Relaxed structures from a DFT study of interstitial Ru in As2Se3 (C2/m)

They can include metastable forms and reference structures, such as a clean host or a free molecule. Learned potentials proposed many of the starting structures, and made any amorphous part.

A periodic cell (As20RuSe30, charge -1, net moment 1 μB), relaxed in r2SCAN+rVV10 with forces of up to 0.14 eV/Å left:
51
Lattice="-0.8078 0 9.4708 6.8407 -9.333 0.0162 6.8407 9.333 0.0162" pbc="T T T"
Se 5.067 -1.882 0.182
Se 4.913 -5.491 0.313
Se 5.035 1.792 0.272
Se 5.211 5.543 0.263
Se 11.797 0.053 0.422
As 9.383 -0.076 1.159
As 2.644 1.837 1.155
As 9.377 3.754 1.222
As 9.752 -3.792 1.431
As 2.834 -1.773 1.382
Se 7.348 -3.827 2.617
Se 6.924 -0.328 2.601
Se 7.101 -7.359 2.716
Se 6.943 3.468 2.768
Se 7.136 7.597 2.79
Se 4.175 -3.516 3.025
Se 3.488 0.088 3.126
Se 10.358 -1.816 3.204
Se 3.604 3.723 3.197
Se 10.035 1.766 3.256
Ru 9.31 4.231 3.664
As 8.112 -1.958 4.034
As 1.218 0.13 4.045
As 7.701 1.573 3.984
As 8.216 -5.62 4.106
As 7.868 5.923 4.504
As 4.638 -2.085 4.981
As 4.488 -5.741 5.114
As 5.128 5.639 5.389
As 4.991 1.834 5.512
As 11.904 0.065 5.632
Se 2.405 -1.957 5.992
Se 2.69 1.9 6.211
Se 9.214 3.614 6.242
Se 9.587 -3.685 6.335
Se 5.588 -3.874 6.362
Se 9.579 -0.02 6.362
Se 5.904 3.795 6.8
Se 5.91 7.464 6.896
Se 5.845 0.136 6.973
Se 5.895 -7.624 7.129
As 3.254 -3.797 8.088
As 10.227 -1.941 8.118
As 3.409 3.835 8.105
As 3.551 0.062 8.151
As 10.305 1.744 8.24
Se 7.927 -5.493 9.147
Se 7.896 -1.961 9.125
Se 7.763 1.733 9.084
Se 1.01 0.019 9.219
Se 7.826 5.633 9.186

A periodic cell (As20RuSe30, charge +1, net moment 1 μB), relaxed in r2SCAN+rVV10 with forces of up to 0.10 eV/Å left:
51
Lattice="-0.8078 0 9.4708 6.8407 -9.333 0.0162 6.8407 9.333 0.0162" pbc="T T T"
As 7.404 -3.719 0.041
Se 4.994 -5.624 0.316
Se 5.001 -1.807 0.314
Se 11.93 0.026 0.412
Se 5.088 1.874 0.398
Se 4.895 5.617 0.364
As 2.679 -1.881 1.354
As 9.511 3.779 1.368
Ru 9.451 -3.719 1.529
As 9.611 0.127 1.515
As 2.773 1.774 1.502
Se 7.152 3.766 2.802
Se 7.155 7.469 2.801
Se 7.16 -7.448 2.857
Se 7.356 -3.716 2.92
Se 7.161 0.015 2.854
Se 3.538 -3.718 3.144
Se 3.408 3.876 3.139
Se 10.246 -1.975 3.154
Se 3.538 -0.027 3.22
Se 10.374 1.926 3.234
As 1.29 -0.004 4.168
As 8.128 1.903 4.183
As 8.183 5.618 4.165
As 8.137 -5.695 4.363
As 8.137 -1.736 4.364
As 4.894 -5.68 5.401
As 4.893 -1.753 5.399
As 11.732 0.003 5.435
As 4.89 1.899 5.417
As 4.886 5.619 5.401
Se 9.475 -0.002 6.244
Se 2.633 1.905 6.23
Se 9.512 -3.717 6.339
Se 2.657 -1.837 6.265
Se 9.498 3.738 6.281
Se 5.863 -3.717 6.679
Se 5.863 -7.486 6.82
Se 5.864 0.054 6.817
Se 5.854 3.754 6.812
Se 5.857 7.481 6.813
As 3.313 -3.719 8.128
As 10.358 -1.901 8.201
As 3.514 3.801 8.183
As 3.365 0.065 8.277
As 10.204 1.835 8.293
Se 1.045 0.059 9.248
Se 7.867 5.617 9.196
Se 7.975 -5.672 9.255
Se 7.976 -1.764 9.255
Se 7.88 1.841 9.264

A periodic cell (As40RuSe60, charge +1, net moment 1 μB), relaxed in r2SCAN+rVV10 with forces of up to 0.11 eV/Å left:
101
Lattice="-13.6814 0 -0.0324 -6.0329 9.333 -9.487 -6.0329 -9.333 -9.487" pbc="T T T"
Se -13.877 0.016 -18.73
As -16.23 -0.044 -17.678
Se -11.803 -1.852 -16.339
Se -18.62 -0.011 -16.276
Se -11.806 1.874 -16.287
Se -15.444 -1.858 -15.903
Se -22.253 -0.022 -15.876
Se -15.265 1.731 -15.73
As -17.705 -1.889 -14.971
As -10.819 0.011 -14.955
As -10.821 -3.702 -14.906
As -10.812 3.725 -14.886
As -17.417 1.69 -14.668
As -20.891 -1.83 -13.664
As -20.944 1.901 -13.718
As -14.027 -3.717 -13.574
As -13.875 3.585 -13.622
As -14.026 -0.019 -13.495
Se -16.261 3.743 -13.074
Se -9.495 -5.55 -12.728
Se -16.276 -3.719 -12.658
Se -9.445 -1.841 -12.664
Se -9.482 1.869 -12.7
Se -16.297 -0.099 -12.61
Se -9.56 5.606 -12.644
Se -19.936 -3.723 -12.308
Se -19.905 0.033 -12.299
Se -19.943 3.759 -12.34
Se -13.091 5.509 -12.304
Se -13.043 -5.531 -12.221
Se -13.038 -1.887 -12.17
Se -13.034 1.773 -12.095
As -8.685 -7.49 -10.854
As -8.673 -3.638 -10.929
As -8.713 3.763 -10.89
As -15.546 5.627 -10.852
As -15.5 -5.616 -10.814
As -15.564 -1.932 -10.813
As -8.6 0.046 -10.815
As -8.729 7.465 -10.838
As -15.567 1.837 -10.727
Se -11.048 -3.675 -9.921
Se -11.038 3.703 -9.855
Se -17.907 5.63 -9.888
Se -11.127 -7.368 -9.813
Se -17.854 -5.594 -9.833
Se -17.878 -1.913 -9.823
Se -10.956 -0.068 -9.774
Se -17.923 1.868 -9.824
Se -11.077 7.487 -9.827
Se -14.667 -7.538 -9.256
Se -14.659 7.403 -9.345
Se -7.924 -5.595 -9.159
Se -14.61 -3.759 -9.206
Se -7.732 -1.822 -9.25
Se -14.709 0.095 -9.206
Se -7.798 1.911 -9.202
Se -14.704 3.741 -9.157
Se -7.841 5.631 -9.233
As -10.269 -5.524 -8.525
As -16.996 -7.539 -8.3
As -17.082 7.519 -8.335
As -16.955 -3.769 -8.183
As -10.028 -1.774 -8.16
As -17.088 0.018 -8.208
As -10.123 1.925 -8.227
As -17.024 3.78 -8.188
As -10.169 5.612 -8.236
Se -12.606 -1.73 -6.972
Se -13.038 -5.47 -6.89
Se -5.669 -3.729 -6.836
Se -5.79 0.004 -6.768
Se -12.606 1.882 -6.796
Se -5.816 3.777 -6.759
Se -12.642 5.579 -6.838
Se -16.201 -1.818 -6.358
Se -9.359 -0.006 -6.352
Se -16.282 1.891 -6.37
Se -9.385 3.762 -6.375
Se -16.237 5.597 -6.366
Se -16.206 -5.608 -6.302
Se -8.836 -3.76 -6.258
Ru -10.635 -5.418 -6.145
As -12.32 -3.718 -5.5
As -11.633 -0.005 -5.46
As -4.757 -1.856 -5.399
As -4.824 1.911 -5.389
As -11.621 3.741 -5.447
As -8.205 -2.199 -4.408
As -14.955 -3.707 -4.188
As -14.939 0.018 -4.151
As -14.941 3.76 -4.222
As -7.931 1.868 -4.064
Se -10.308 -1.958 -3.292
Se -10.224 1.888 -3.252
Se -3.5 0.039 -3.195
Se -13.956 -1.834 -2.785
Se -13.973 1.899 -2.749
Se -7.039 0.126 -2.64
As -9.367 -0.026 -1.519
Se -11.892 0.015 -0.372

A periodic cell (As40RuSe60, charge +2), relaxed in r2SCAN+rVV10:
101
Lattice="-13.6814 0 -0.0324 -6.0329 9.333 -9.487 -6.0329 -9.333 -9.487" pbc="T T T"
Se -13.946 -0.004 -18.613
As -16.315 0.029 -17.628
Se -11.89 -1.85 -16.227
Se -18.764 0.008 -16.233
Se -11.864 1.928 -16.147
Se -15.507 -1.859 -15.789
Se -22.342 0.023 -15.821
Se -15.613 1.868 -15.706
As -10.921 -3.735 -14.856
As -17.729 -1.884 -14.834
As -10.896 0.029 -14.84
As -17.86 1.866 -14.84
As -10.83 3.807 -14.74
As -14.172 -3.734 -13.638
As -20.971 -1.857 -13.612
As -14.126 0.013 -13.586
As -21.012 1.874 -13.621
As -14.136 3.736 -13.59
Se -16.402 -3.734 -12.713
Se -9.523 5.599 -12.692
Se -9.526 -5.592 -12.634
Se -9.528 -1.881 -12.635
Se -16.366 -0.039 -12.6
Se -9.546 1.852 -12.621
Se -16.369 3.719 -12.643
Se -19.967 -3.737 -12.257
Se -13.155 -5.602 -12.247
Se -13.155 -1.868 -12.246
Se -19.991 -0.006 -12.234
Se -13.145 1.853 -12.187
Se -19.946 3.705 -12.222
Se -13.16 5.596 -12.197
As -8.734 -3.739 -10.852
As -8.758 -7.489 -10.791
As -15.617 -5.693 -10.837
As -15.613 -1.777 -10.836
As -8.756 0.014 -10.794
As -15.565 1.92 -10.771
As -15.612 5.6 -10.793
As -8.781 3.712 -10.706
As -8.779 7.481 -10.702
Se -17.986 -5.625 -9.923
Se -17.985 -1.844 -9.925
Se -11.096 -7.436 -9.794
Se -11.074 -3.736 -9.837
Se -11.097 -0.032 -9.797
Se -17.955 1.879 -9.828
Se -11.112 3.724 -9.787
Se -17.963 5.6 -9.797
Se -11.111 7.474 -9.785
Se -14.744 -7.477 -9.179
Se -14.744 0.008 -9.177
Se -14.731 3.745 -9.152
Se -14.731 7.455 -9.151
Se -7.878 -5.612 -9.142
Se -7.877 -1.857 -9.141
Se -7.914 1.866 -9.129
Se -7.913 5.598 -9.102
Se -14.816 -3.736 -8.967
As -17.23 -3.727 -8.397
As -17.11 -7.522 -8.251
As -17.107 0.064 -8.253
As -10.161 -5.562 -8.231
As -10.161 -1.9 -8.233
As -17.092 3.757 -8.169
As -17.092 7.45 -8.168
As -10.284 1.84 -8.145
As -10.249 5.601 -8.135
Se -12.734 1.859 -6.752
Se -12.735 -5.413 -6.728
Se -12.736 -2.058 -6.73
Se -5.835 -0.062 -6.662
Se -5.858 3.715 -6.742
Se -12.705 5.6 -6.717
Se -5.906 -3.736 -6.58
Se -16.238 -5.658 -6.322
Ru -14.683 -3.735 -6.323
Se -9.332 -3.733 -6.287
Se -16.238 -1.811 -6.329
Se -16.311 1.84 -6.337
Se -9.476 3.724 -6.303
Se -16.323 5.599 -6.329
Se -9.586 -0.005 -6.223
As -11.833 -0.001 -5.355
As -4.865 1.835 -5.355
As -11.53 -3.733 -5.305
As -4.798 -1.943 -5.259
As -11.698 3.748 -5.349
As -8.103 -1.873 -4.102
As -14.982 -0.009 -4.13
As -8.096 1.854 -4.1
As -14.936 3.719 -4.125
As -14.876 -3.734 -3.987
Se -10.336 -1.856 -3.158
Se -3.516 0.01 -3.132
Se -10.339 1.9 -3.115
Se -13.911 -1.84 -2.733
Se -7.113 0.012 -2.701
Se -13.958 1.865 -2.747
As -9.53 -0.054 -1.284
Se -11.924 -0.009 -0.337

A periodic cell (As40RuSe60, charge +4), relaxed in r2SCAN+rVV10:
101
Lattice="-13.6814 0 -0.0324 -6.0329 9.333 -9.487 -6.0329 -9.333 -9.487" pbc="T T T"
Se -13.891 -0.036 -18.692
As -16.231 0.039 -17.732
Se -18.725 -0.083 -16.287
Se -11.932 -1.902 -16.246
Se -11.884 1.841 -16.219
Se -22.375 -0.106 -15.885
Se -15.517 1.851 -15.84
Se -15.419 -1.874 -15.525
As -17.769 1.847 -14.954
As -10.957 -3.769 -14.889
As -17.786 -1.841 -14.807
As -10.911 -0.033 -14.846
As -10.867 3.716 -14.842
As -14.307 -0.324 -13.898
As -14.13 -3.9 -13.618
As -20.955 1.802 -13.616
As -20.9 -1.886 -13.514
As -14.052 3.79 -13.544
Se -16.378 3.697 -12.798
Se -9.527 1.807 -12.694
Se -9.538 5.568 -12.709
Se -9.505 -5.626 -12.64
Se -16.361 -3.791 -12.582
Se -9.501 -1.892 -12.644
Se -16.326 0.084 -12.561
Se -13.151 -1.962 -12.372
Se -20.007 3.691 -12.283
Se -13.089 -5.691 -12.216
Se -19.943 -3.757 -12.157
Se -19.948 -0.013 -12.174
Se -13.136 5.634 -12.162
Se -13.09 2.016 -12.119
As -15.149 1.568 -10.951
As -8.667 3.693 -10.871
As -8.714 -7.468 -10.812
As -15.567 -5.622 -10.758
As -8.759 -3.758 -10.794
As -15.515 -2.02 -10.82
As -8.742 -0.043 -10.776
As -15.683 5.899 -10.826
As -8.723 7.466 -10.849
Ru -16.366 3.549 -10.291
Se -17.992 5.561 -10.097
Se -17.901 -1.916 -9.852
Se -18.124 1.843 -9.92
Se -11.085 -7.557 -9.81
Se -17.901 -5.596 -9.798
Se -11.101 -3.748 -9.836
Se -11.086 0.037 -9.8
Se -11.055 3.77 -9.758
Se -11.061 7.394 -9.847
Se -7.82 5.564 -9.274
Se -7.889 -5.63 -9.161
Se -14.668 -3.748 -9.157
Se -7.882 -1.891 -9.163
Se -14.624 0.009 -9.221
Se -7.86 1.853 -9.182
Se -14.726 -7.516 -9.117
Se -14.771 7.381 -9.124
Se -14.355 3.713 -8.812
As -17.176 0.037 -8.454
As -10.155 5.544 -8.325
As -17.101 -7.436 -8.166
As -10.227 -5.598 -8.208
As -10.221 -1.897 -8.197
As -10.155 1.828 -8.175
As -17.155 7.558 -8.235
As -17.022 -3.733 -8.114
As -16.497 3.737 -7.743
Se -5.612 3.714 -6.943
Se -12.73 -5.632 -6.834
Se -12.708 -1.851 -6.826
Se -5.776 -0.012 -6.844
Se -5.783 -3.738 -6.75
Se -12.651 1.863 -6.704
Se -12.621 5.63 -6.674
Se -9.497 -3.766 -6.364
Se -16.275 -5.667 -6.348
Se -16.221 -1.873 -6.323
Se -9.439 -0.05 -6.311
Se -16.215 1.808 -6.32
Se -9.375 3.692 -6.251
Se -16.274 5.661 -6.244
As -11.758 -3.756 -5.478
As -4.867 1.854 -5.456
As -4.765 -1.864 -5.377
As -11.686 -0.035 -5.412
As -11.597 3.714 -5.346
As -14.981 -3.716 -4.233
As -7.942 -1.849 -4.117
As -14.866 -0.013 -4.105
As -8.05 1.819 -4.107
As -14.887 3.719 -4.057
Se -10.226 -1.939 -3.205
Se -3.45 -0.01 -3.226
Se -10.297 1.798 -3.125
Se -13.923 -1.91 -2.81
Se -7.021 -0.023 -2.716
Se -13.914 1.854 -2.687
As -9.535 0.103 -1.3
Se -11.895 -0.003 -0.385

A periodic cell (As40RuSe60), relaxed in r2SCAN+rVV10:
101
Lattice="-13.6814 0 -0.0324 -6.0329 9.333 -9.487 -6.0329 -9.333 -9.487" pbc="T T T"
Se -13.871 0.023 -18.686
As -16.209 -0.033 -17.645
Se -11.816 -1.85 -16.294
Se -18.659 -0.008 -16.333
Se -11.836 1.884 -16.244
Se -15.469 -1.856 -15.865
Se -22.267 -0.014 -15.837
Se -15.308 1.728 -15.655
As -17.742 -1.854 -14.952
As -10.818 -3.711 -14.874
As -10.836 0.016 -14.915
As -10.851 3.744 -14.85
As -17.556 1.713 -14.744
As -20.976 1.916 -13.698
As -14.03 -3.709 -13.557
As -20.922 -1.824 -13.634
As -13.961 3.638 -13.644
As -14.045 -0.005 -13.51
Se -16.327 3.754 -13.013
Se -9.51 -5.555 -12.695
Se -16.297 -3.706 -12.657
Se -9.519 1.869 -12.662
Se -9.479 -1.847 -12.63
Se -16.297 -0.074 -12.583
Se -9.589 5.626 -12.596
Se -19.95 -3.711 -12.274
Se -19.932 0.034 -12.274
Se -19.976 3.764 -12.304
Se -13.129 5.538 -12.299
Se -13.06 -5.535 -12.201
Se -13.036 -1.905 -12.166
Se -13.07 1.782 -12.109
As -8.7 -3.64 -10.873
As -8.756 3.769 -10.866
As -15.554 5.647 -10.868
As -8.695 -7.483 -10.807
As -15.507 -5.58 -10.788
As -15.532 -1.901 -10.819
As -8.633 0.047 -10.782
As -15.544 1.83 -10.774
As -8.749 7.467 -10.811
Se -11.069 -3.678 -9.884
Se -17.913 5.63 -9.863
Se -11.136 -7.386 -9.791
Se -17.864 -5.568 -9.794
Se -17.858 -1.894 -9.799
Se -17.914 1.865 -9.807
Se -11.077 3.713 -9.827
Se -11.089 7.507 -9.804
Se -10.981 -0.072 -9.737
Se -14.667 7.42 -9.318
Se -14.683 -7.511 -9.219
Se -14.601 -3.761 -9.211
Se -7.759 -1.822 -9.21
Se -14.689 0.094 -9.213
Se -7.83 1.908 -9.166
Se -14.692 3.753 -9.168
Se -7.872 5.623 -9.192
Se -7.978 -5.579 -9.081
As -10.327 -5.528 -8.469
As -17.007 -7.517 -8.268
As -17.065 7.517 -8.303
As -16.942 -3.736 -8.166
As -17.059 0.042 -8.202
As -10.157 1.93 -8.207
As -17.001 3.776 -8.209
As -10.198 5.618 -8.214
As -10.054 -1.788 -8.101
Se -12.639 -1.723 -6.953
Se -13.142 -5.498 -6.774
Se -5.657 -3.695 -6.819
Se -5.781 0.011 -6.758
Se -12.648 1.896 -6.753
Se -12.679 5.595 -6.786
Se -5.818 3.774 -6.735
Se -16.178 -1.807 -6.316
Se -9.392 0 -6.319
Se -16.266 1.901 -6.333
Se -9.413 3.769 -6.348
Se -16.232 5.612 -6.333
Se -16.237 -5.604 -6.225
Se -8.857 -3.795 -6.201
Ru -10.723 -5.434 -6.105
As -12.35 -3.701 -5.458
As -4.746 -1.843 -5.386
As -11.675 0.005 -5.43
As -4.82 1.917 -5.376
As -11.636 3.752 -5.396
As -8.253 -2.184 -4.414
As -14.977 -3.7 -4.166
As -14.946 3.773 -4.185
As -14.948 0.028 -4.112
As -7.945 1.873 -4.05
Se -10.345 -1.937 -3.247
Se -10.248 1.882 -3.243
Se -3.513 0.045 -3.142
Se -13.972 -1.831 -2.751
Se -13.974 1.909 -2.708
Se -7.063 0.135 -2.625
As -9.387 -0.003 -1.493
Se -11.894 0.032 -0.343

A periodic cell (As40RuSe60, charge -2), relaxed in r2SCAN+rVV10:
101
Lattice="-13.6814 0 -0.0324 -6.0329 9.333 -9.487 -6.0329 -9.333 -9.487" pbc="T T T"
Se -13.802 0.052 -18.574
As -16.191 -0.003 -17.607
Se -11.759 -1.994 -16.351
Se -18.623 -0.058 -16.337
Se -11.611 1.871 -15.881
Se -15.46 1.842 -15.786
Se -15.462 -1.9 -15.71
Se -22.135 0.005 -15.543
As -10.92 -3.755 -14.935
As -17.721 -1.916 -14.86
As -17.758 1.848 -14.879
As -10.525 3.758 -14.605
As -10.657 0.097 -14.447
As -20.715 1.544 -14.14
As -14.266 -0.034 -13.695
As -14.154 3.737 -13.659
As -14.13 -3.765 -13.635
As -20.983 -2.036 -13.649
Ru -8.475 3.196 -13.29
Se -9.242 5.692 -12.754
Se -16.362 -3.774 -12.676
Se -16.475 -0.012 -12.699
Se -16.396 3.76 -12.742
Se -9.486 -5.661 -12.638
Se -9.544 -2.046 -12.645
Se -10.109 1.624 -12.533
Se -20.057 -0.123 -12.352
Se -13.157 -1.858 -12.318
Se -19.822 3.955 -12.284
Se -13.101 5.574 -12.271
Se -13.129 -5.609 -12.222
Se -19.916 -3.812 -12.224
Se -13.321 1.848 -12.211
As -8.807 -0.08 -10.965
As -15.663 1.884 -10.928
As -8.41 3.708 -10.894
As -8.722 -7.482 -10.799
As -15.538 -5.577 -10.761
As -15.579 -1.909 -10.826
As -15.477 5.666 -10.8
As -8.676 -3.783 -10.696
As -8.53 7.497 -10.556
Se -17.946 -1.901 -9.913
Se -18.026 1.949 -9.866
Se -10.946 3.737 -9.906
Se -11.034 -7.498 -9.782
Se -11.03 -3.768 -9.782
Se -11.11 -0.067 -9.804
Se -17.89 5.711 -9.831
Se -10.932 7.473 -9.847
Se -17.914 -5.685 -9.718
Se -7.817 1.75 -9.348
Se -14.59 7.447 -9.253
Se -14.691 -3.695 -9.246
Se -7.848 -1.89 -9.216
Se -14.759 0.025 -9.231
Se -14.716 3.7 -9.233
Se -14.635 -7.454 -9.149
Se -7.817 -5.651 -9.094
Se -7.783 5.77 -8.879
As -10.157 1.89 -8.354
As -17.059 3.672 -8.259
As -17.233 -3.599 -8.208
As -10.154 -1.847 -8.195
As -17.059 0.05 -8.234
As -10.124 5.532 -8.242
As -17.172 7.39 -8.178
As -16.969 -7.401 -8.084
As -10.156 -5.613 -8.14
Se -5.852 -3.485 -6.978
Se -12.618 -5.571 -6.779
Se -12.598 -1.842 -6.788
Se -5.875 0.088 -6.766
Se -12.618 1.861 -6.807
Se -5.855 3.647 -6.78
Se -12.678 5.557 -6.739
Se -16.282 1.852 -6.455
Se -16.083 -5.442 -6.377
Se -16.325 -1.768 -6.435
Se -9.384 3.712 -6.371
Se -9.36 -3.75 -6.31
Se -9.346 -0.008 -6.338
Se -16.286 5.527 -6.301
As -4.923 -1.826 -5.505
As -11.601 -3.71 -5.398
As -11.577 0.031 -5.419
As -4.844 1.87 -5.397
As -11.624 3.695 -5.427
As -14.575 -3.469 -4.064
As -8.042 -1.836 -4.145
As -14.801 0.077 -4.063
As -8.1 1.857 -4.128
As -14.9 3.71 -4.101
Se -10.266 -1.842 -3.213
Se -10.316 1.852 -3.222
Se -3.364 -0.014 -3.149
Se -7.045 0.012 -2.765
Se -13.688 -1.623 -2.667
Se -13.844 1.919 -2.712
As -9.492 -0.015 -1.249
Se -11.832 0.028 -0.241

A periodic cell (As40RuSe60, charge -4), relaxed in r2SCAN+rVV10:
101
Lattice="-13.6814 0 -0.0324 -6.0329 9.333 -9.487 -6.0329 -9.333 -9.487" pbc="T T T"
Se -13.848 -0.026 -18.723
As -16.215 0.028 -17.745
Se -11.828 -1.848 -16.206
Se -18.628 -0.047 -16.224
Se -11.834 1.914 -16.144
Se -15.358 1.821 -15.868
Se -15.39 -1.915 -15.831
Se -22.265 0.009 -15.713
As -10.745 -3.756 -14.846
As -17.595 -1.884 -14.847
As -10.876 -0.005 -14.845
As -17.556 1.764 -14.819
As -11.363 3.625 -14.401
As -13.814 3.853 -13.89
As -20.885 -1.904 -13.654
As -14.066 -0.044 -13.723
As -21.043 1.834 -13.735
As -14.094 -3.772 -13.619
Se -16.292 -0.035 -12.862
Se -9.48 -5.652 -12.755
Se -16.339 -3.745 -12.682
Se -16.666 3.791 -12.712
Se -9.327 5.488 -12.74
Se -9.451 -1.877 -12.628
Se -9.513 1.799 -12.588
Se -13.057 -1.91 -12.353
Se -19.902 -0.024 -12.366
Se -19.907 -3.737 -12.288
Se -13.186 5.637 -12.27
Se -13.112 -5.612 -12.227
Se -13.177 1.812 -12.215
Se -19.965 3.526 -12.081
As -15.738 5.629 -11.073
As -8.528 -7.438 -10.897
As -15.574 -1.932 -10.867
As -15.383 1.818 -10.85
As -8.657 3.605 -10.857
As -8.704 -3.67 -10.767
As -8.648 -0.053 -10.835
As -8.672 7.415 -10.813
As -15.55 -5.498 -10.61
Se -17.946 -1.575 -10.196
Se -11.045 7.458 -9.88
Se -11.054 -3.736 -9.789
Se -10.987 -0.08 -9.836
Se -11.09 3.702 -9.824
Se -17.991 5.6 -9.783
Se -11.117 -7.44 -9.72
Se -17.951 -5.603 -9.661
Se -17.948 1.815 -9.691
Se -14.682 -3.657 -9.258
Se -7.749 -1.925 -9.283
Se -14.639 0.046 -9.291
Se -14.694 3.692 -9.316
Se -14.751 7.477 -9.277
Se -7.826 -5.75 -9.246
Se -7.853 5.634 -9.211
Se -14.685 -7.403 -9.094
Se -7.838 1.86 -9.136
As -17.063 -0.016 -8.293
As -17.072 7.47 -8.295
As -10.205 -5.686 -8.18
As -17.626 -3.572 -8.246
As -10.189 1.885 -8.218
As -17.015 3.697 -8.246
As -10.218 5.577 -8.233
As -10.261 -1.859 -8.131
As -16.91 -7.271 -7.849
Se -6.106 -3.535 -7.221
Se -12.506 -1.76 -6.928
Se -12.665 1.914 -6.768
Se -12.636 5.615 -6.786
Se -5.738 -0.042 -6.74
Se -5.756 3.746 -6.718
Se -12.474 -5.614 -6.569
Se -16.227 1.812 -6.375
Se -9.431 3.727 -6.386
Se -16.037 -5.594 -6.28
Se -15.802 -2.154 -6.261
Se -9.398 0.019 -6.32
Se -16.197 5.602 -6.323
Se -9.17 -3.777 -6.204
Ru -4.085 -3.769 -5.702
As -11.677 -0.006 -5.458
As -4.754 1.838 -5.353
As -11.676 3.738 -5.421
As -11.294 -3.974 -5
As -5.334 -1.837 -5.039
As -15.273 -0.479 -4.631
As -7.981 -1.782 -4.189
As -14.654 -3.877 -4.057
As -8.176 1.896 -4.087
As -14.851 3.684 -4.134
Se -3.756 -0.314 -3.519
Se -10.365 -1.812 -3.175
Se -10.403 1.899 -3.203
Se -13.916 -1.883 -2.865
Se -7.126 0.082 -2.719
Se -13.967 1.938 -2.698
As -9.64 0.062 -1.263
Se -11.916 -0.015 -0.288

A periodic cell (As40RuSe60, charge -3, net moment 1 μB), relaxed in r2SCAN+rVV10:
101
Lattice="-13.6814 0 -0.0324 -6.0329 9.333 -9.487 -6.0329 -9.333 -9.487" pbc="T T T"
Se -13.98 -0.007 -18.696
As -16.341 -0.019 -17.87
Se -18.846 -0.03 -16.37
Se -11.837 -1.984 -16.286
Se -12.088 1.658 -16.287
Se -15.64 1.811 -16.091
Se -15.51 -1.759 -15.887
Se -22.4 0.083 -15.854
As -17.844 1.827 -15.072
As -17.734 -1.836 -14.958
As -10.976 -0.099 -14.962
As -10.763 -3.71 -14.838
As -11.303 3.288 -14.607
As -14.312 2.883 -13.789
As -20.918 -1.859 -13.667
As -20.891 1.869 -13.553
As -14.087 -3.65 -13.549
As -13.955 0.09 -13.409
Se -9.498 -5.566 -12.697
Se -16.378 -3.63 -12.676
Se -9.454 -1.797 -12.662
Se -9.494 5.538 -12.653
Se -16.231 0.038 -12.596
Se -9.415 1.856 -12.561
Se -16.309 3.604 -12.573
Se -19.928 -3.696 -12.346
Se -12.92 5.5 -12.255
Se -13.139 -5.486 -12.206
Se -19.879 0.02 -12.227
Se -19.905 3.757 -12.232
Se -13.037 -1.944 -12.143
Se -12.964 1.749 -11.901
As -15.359 5.48 -11.061
As -8.705 -7.486 -10.874
As -8.742 7.374 -10.881
As -8.732 -3.676 -10.845
As -15.61 -1.873 -10.76
As -8.626 0.031 -10.802
As -8.665 3.696 -10.774
As -15.688 -5.523 -10.721
As -15.442 1.819 -10.689
Se -11.107 -7.453 -10.013
Se -11.079 7.354 -9.969
Se -18.045 -5.569 -9.855
Se -11.046 -3.641 -9.925
Se -17.927 -1.72 -9.869
Se -17.83 5.572 -9.88
Se -10.982 0.007 -9.771
Se -17.823 1.931 -9.755
Se -11 3.677 -9.777
Se -14.611 7.55 -9.32
Se -14.855 -7.439 -9.155
Se -7.904 -5.628 -9.188
Se -7.809 -1.869 -9.227
Se -7.835 5.626 -9.156
Se -14.796 -3.807 -9.117
Se -14.658 -0.063 -9.059
Se -7.76 1.874 -9.119
Se -14.576 3.752 -9.15
As -17.004 7.492 -8.42
As -10.256 -5.674 -8.333
As -16.922 3.819 -8.257
As -17.221 -7.542 -8.226
As -10.125 -1.856 -8.226
As -17.019 -0.005 -8.191
As -10.164 5.609 -8.19
As -10.099 1.849 -8.13
As -17.23 -3.818 -8.041
Se -5.985 -3.242 -6.982
Se -12.747 -5.569 -6.784
Se -12.641 5.607 -6.766
Se -12.524 -1.965 -6.665
Se -5.777 0.191 -6.703
Se -12.538 1.812 -6.67
Se -5.736 3.791 -6.697
Se -9.333 -3.926 -6.441
Se -16.747 -5.566 -6.293
Se -16.289 -1.902 -6.341
Se -9.282 -0.064 -6.328
Se -16.173 1.886 -6.257
Se -9.354 3.796 -6.33
Se -16.144 5.658 -6.245
As -4.886 -1.742 -5.427
As -11.55 -3.819 -5.323
As -11.462 -0.04 -5.3
As -4.742 1.968 -5.315
As -11.548 3.719 -5.334
Ru -7.197 -4.549 -5.225
As -7.758 -2.254 -4.292
As -14.963 3.764 -4.272
As -14.921 -3.772 -4.166
As -14.935 -0.016 -4.228
As -8.019 1.942 -4.074
Se -10.072 -2.044 -3.369
Se -10.329 1.894 -3.326
Se -3.464 -0.03 -3.209
Se -13.907 -1.927 -2.853
Se -13.939 1.841 -2.854
Se -7.102 0.263 -2.589
As -9.339 -0.007 -1.435
Se -11.96 -0.1 -0.382
